Crystal record: Ge2SbVO6 (Amm2)

This crystal was built from Pb2SbVO6 (Amm2; itself made from PbZrO3 by substitution) by replacing Pb by Ge.

The geometry is from PBE (420 eV cutoff) under symmetry constraints. Single-point runs followed with the hybrid HSE06. Values from the machine-learned potential PET-OMat-S follow a separate relaxation.

Computing times, on virtual CPUs of a shared Intel Xeon (Granite Rapids) server
Method | k-points | One run
PBE | 4×6×6 | 35 s on 1 CPU
HSE06 | 2×3×3 | 2.4 min on 2 CPUs
PET-OMat-S | n/a | under 1 s on 1 CPU
One run is the wall time to compute the 10-atom cell from scratch, at fixed geometry with those k-points, plus any analysis of its bands, orbitals and charges, which differs between methods.

A machine-learned potential finds that this structure, once disturbed, distorts and gains at least 112 meV per atom. The HSE06 k-mesh misses a band edge, which was reached by a step of 0.34 eV along the PBE bands.

The crystal is orthorhombic (Amm2). Its primitive cell in POSCAR format:
Ge2SbVO6
1.0
0 0 7.3839
1.2353 -4.7134 0
4.8726 0.0224 0
O V Sb Ge
6 1 1 2
Direct
0 0.1358 0.5858
0 0.5858 0.1358
0.7868 0.607 0.607
0.5 0.0343 0.5781
0.5 0.5781 0.0343
0.2132 0.607 0.607
0 0.4878 0.4878
0.5 0.4725 0.4725
0.7251 0.8529 0.8529
0.2749 0.8529 0.8529

Band gap (eV): PBE gives 1.58, HSE06 gives 2.52
Formation energy (eV/atom): PBE gives −1.455
Volume per atom (Å³): PBE gives 16.98, PET-OMat-S gives 16.98
Harmonic-mean electron mass (m_e): PBE gives 1.360
Harmonic-mean hole mass (m_e): PBE gives 1.24

In PBE the gap is indirect; the valence edge is mainly O p and Sb s; the conduction edge is mainly V d. r2SCAN in a DFT program has no result, as it relaxes the crystal to another structure.

At 0 K, PBE finds it unstable, with imaginary vibration at the zone centre (down to 163i cm⁻¹).